Relaxed structures: MnCoGe

The amount of V in MnCoGe was varied, by putting it in place of one Mn atom in cells of 36, 18 and 12 atoms. In each cell the atoms and the lattice relaxed.

MnCoGe (P63/mmc), spin-polarized, relaxed in LDA (GPAW):
{"group": "P6_3/mmc", "cell": {"a": 3.982, "c": 4.954}, "sites": [["Co", "2c", "1/3", "2/3", 0.25], ["Ge", "2d", "1/3", "2/3", 0.75], ["Mn", "2a", 0, 0, 0]]}

V substituting for Mn in MnCoGe (P63/mmc), 8.33% V, spin-polarized, relaxed in PBEsol (our DFT code) (doubtful):
{"group": "P-31m", "cell": {"a": 6.973, "c": 10.056}, "sites": [["Co", "6k", 0, 0.3318, 0.1244], ["Co", "6k", 0, 0.3324, 0.6257], ["Ge", "6k", 0, 0.3334, 0.3751], ["Ge", "6k", 0, 0.3365, 0.874], ["Mn", "1b", 0, 0, 0.5], ["Mn", "2c", "1/3", "2/3", 0], ["Mn", "2d", "1/3", "2/3", 0.5], ["Mn", "2e", 0, 0, 0.2462], ["Mn", "4h", "1/3", "2/3", 0.2504], ["V", "1a", 0, 0, 0]]}

V substituting for Mn in MnCoGe (P63/mmc), 16.7% V, spin-polarized, relaxed in PBEsol (our DFT code) (doubtful):
{"group": "R-3", "cell": {"a": 6.981, "c": 15.082}, "sites": [["Co", "18f", 0.0003, 0.6675, 0.0835], ["Ge", "18f", 0.0009, 0.6644, 0.9162], ["Mn", "3b", 0, 0, 0.5], ["Mn", "6c", 0, 0, 0.1646], ["Mn", "6c", 0, 0, 0.3343], ["V", "3a", 0, 0, 0]]}

V substituting for Mn in MnCoGe (P63/mmc), 25% V, spin-polarized, relaxed in PBEsol (our DFT code) (doubtful):
12
Lattice="4.0335 0 0 -2.0168 3.4931 0 0 0 10.1003" pbc="T T T"
V 0 0 0
Ge 2.017 1.164 1.269
Co 0 2.329 1.283
Mn 0 0 2.502
Co 2.017 1.164 3.769
Ge 0 2.329 3.796
Mn 0 0 5.05
Ge 2.017 1.164 6.304
Co 0 2.329 6.331
Mn 0 0 7.599
Co 2.017 1.164 8.817
Ge 0 2.329 8.831

V substituting for Mn in MnCoGe (P63/mmc), 25% V, spin-polarized, relaxed in LDA (GPAW):
12
Lattice="3.9979 0 0 -1.9989 3.4622 0 0 0 9.9377" pbc="T T T"
V 0 0 0
Co 0 2.308 1.236
Ge 1.999 1.154 1.284
Mn 0 0 2.474
Co 1.999 1.154 3.726
Ge 0 2.308 3.722
Mn 0 0 4.969
Ge 1.999 1.154 6.216
Co 0 2.308 6.212
Mn 0 0 7.464
Co 1.999 1.154 8.702
Ge 0 2.308 8.654
